Relaxed structures: NbW3S8

One point defect at a time was put into NbW3S8: S vacancy (site 3 of 4); W vacancy (site 2 of 3); Li interstitial. The perfect cell has 24 atoms. Its lattice was held, and the atoms relaxed.

NbW3S8 (Pmm2), relaxed in r2SCAN+D3(BJ):
{"group": "Pmm2", "cell": {"a": 3.21, "b": 12.249, "c": 5.567}, "sites": [["Nb", "1c", 0.5, 0, 0.6718], ["S", "2g", 0, 0.1291, 0.8383], ["S", "2g", 0, 0.374, 0.1664], ["S", "2h", 0.5, 0.1259, 0.3286], ["S", "2h", 0.5, 0.374, 0.6664], ["W", "1a", 0, 0, 0.1624], ["W", "1b", 0, 0.5, 0.8332], ["W", "1d", 0.5, 0.5, 0.3331]]}

A neutral S vacancy (site 3 of 4) in NbW3S8 (Pmm2), 24-atom cell, relaxed in r2SCAN+D3(BJ):
23
Lattice="-6.421 0 0 3.2105 0 5.5668 0 12.2488 0" pbc="T T T"
S -4.79 1.554 0.86
S -1.631 1.554 0.86
W -4.815 6.127 0.929
W -1.606 6.127 0.929
S -4.856 10.699 0.887
S -1.565 10.699 0.887
S -3.21 4.582 1.858
S 0 4.583 1.86
S -3.21 7.671 1.857
S 0 7.671 1.856
Nb -3.21 12.234 1.851
Nb 0 0.035 1.962
W -3.21 6.128 3.712
W 0 6.131 3.713
S 0 10.63 3.729
S -3.21 1.522 3.751
S -3.21 10.707 3.784
S -1.604 4.584 4.639
S 1.604 4.584 4.639
S -1.606 7.671 4.642
S 1.606 7.671 4.642
W -1.529 12.24 4.609
W 1.529 12.24 4.609

A neutral S vacancy (site 3 of 4) in NbW3S8 (Pmm2), 24-atom cell, relaxed in PBE+D3(BJ):
23
Lattice="-6.385 0 0 3.1925 0 5.5352 0 11.988 0" pbc="T T T"
S -4.764 1.567 0.86
S -1.621 1.567 0.86
W -4.789 6.003 0.925
W -1.596 6.003 0.925
S -4.831 10.418 0.887
S -1.554 10.418 0.887
S -3.193 4.441 1.848
S -3.193 7.561 1.847
S 0 7.561 1.847
Nb -3.193 11.967 1.836
Nb 0 0.032 1.914
S 0 4.442 1.851
S -3.193 1.533 3.721
W -3.193 6.005 3.692
W 0 6.005 3.693
S 0 10.385 3.706
S -3.193 10.424 3.756
S -1.596 4.444 4.614
S 1.596 4.444 4.614
S -1.596 7.561 4.617
S 1.596 7.561 4.617
W -1.547 11.971 4.596
W 1.547 11.971 4.596

A neutral W vacancy (site 2 of 3) in NbW3S8 (Pmm2), 24-atom cell, relaxed in r2SCAN+D3(BJ):
{"group": "Amm2", "cell": {"a": 12.249, "b": 6.421, "c": 11.134}, "sites": [["Nb", "2a", 0, 0, 0.1629], ["Nb", "2a", 0, 0, 0.6624], ["S", "4c", 0.1259, 0, 0.8343], ["S", "4c", 0.1261, 0, 0.3342], ["S", "4c", 0.3735, 0, 0.1642], ["S", "4c", 0.3782, 0, 0.6684], ["S", "8f", 0.1291, 0.2498, 0.5794], ["S", "8f", 0.3734, 0.2438, 0.9205], ["W", "2b", 0.5, 0, 0.8436], ["W", "4d", 0, 0.2499, 0.9173], ["W", "4e", 0.5, 0.237, 0.0807]]}

A neutral W vacancy (site 2 of 3) in NbW3S8 (Pmm2), 24-atom cell, relaxed in PBE+D3(BJ):
{"group": "Amm2", "cell": {"a": 11.988, "b": 6.385, "c": 11.07}, "sites": [["Nb", "2a", 0, 0, 0.1634], ["Nb", "2a", 0, 0, 0.663], ["S", "4c", 0.13, 0, 0.834], ["S", "4c", 0.1302, 0, 0.334], ["S", "4c", 0.3705, 0, 0.1655], ["S", "4c", 0.3734, 0, 0.6685], ["S", "8f", 0.1329, 0.2497, 0.5794], ["S", "8f", 0.3703, 0.2455, 0.92], ["W", "2b", 0.5, 0, 0.8416], ["W", "4d", 0, 0.2499, 0.4168], ["W", "4e", 0.5, 0.2402, 0.0817]]}

A neutral Li interstitial in NbW3S8 (Pmm2), 24-atom cell, relaxed in r2SCAN+D3(BJ):
25
Lattice="-6.421 0 0 3.2105 0 5.5668 0 12.2488 0" pbc="T T T"
S -4.858 1.567 0.871
S -1.692 1.567 0.871
W -4.874 6.262 0.892
W -1.675 6.262 0.892
S -4.881 10.672 0.862
S -1.668 10.672 0.862
S -3.275 4.708 1.818
S -0.064 4.719 1.821
S -3.275 7.811 1.817
S -0.064 7.803 1.821
Nb -3.275 12.229 1.809
Nb -0.064 12.24 1.813
S -3.275 1.536 3.684
S -0.064 1.548 3.701
W -3.275 6.263 3.667
W -0.064 6.255 3.674
S -3.275 10.697 3.705
S -0.064 10.696 3.701
S -1.667 4.718 4.599
S 1.539 4.718 4.599
S -1.667 7.805 4.6
S 1.538 7.805 4.6
W -1.661 12.238 4.609
W 1.533 12.238 4.609
Li 3.146 2.986 5.545

A neutral Li interstitial in NbW3S8 (Pmm2), 24-atom cell, relaxed in PBE+D3(BJ):
25
Lattice="-6.385 0 0 3.1925 0 5.5352 0 11.988 0" pbc="T T T"
S -4.821 1.58 0.873
S -1.692 1.58 0.873
W -4.847 6.122 0.888
W -1.666 6.122 0.888
S -4.857 10.401 0.857
S -1.656 10.401 0.857
S -3.256 4.552 1.808
S -0.064 4.569 1.819
S -3.256 7.685 1.807
S -0.064 7.68 1.808
Nb -3.256 11.965 1.799
Nb -0.064 11.986 1.803
W -3.256 6.124 3.646
S -3.256 1.55 3.651
S -0.064 1.571 3.678
W -0.064 6.123 3.653
S -3.256 10.424 3.684
S -0.064 10.428 3.676
S -1.652 4.568 4.57
S 1.524 4.568 4.57
S -1.659 7.682 4.576
S 1.531 7.682 4.576
W -1.652 11.983 4.582
W 1.524 11.983 4.582
Li 3.129 2.939 5.514
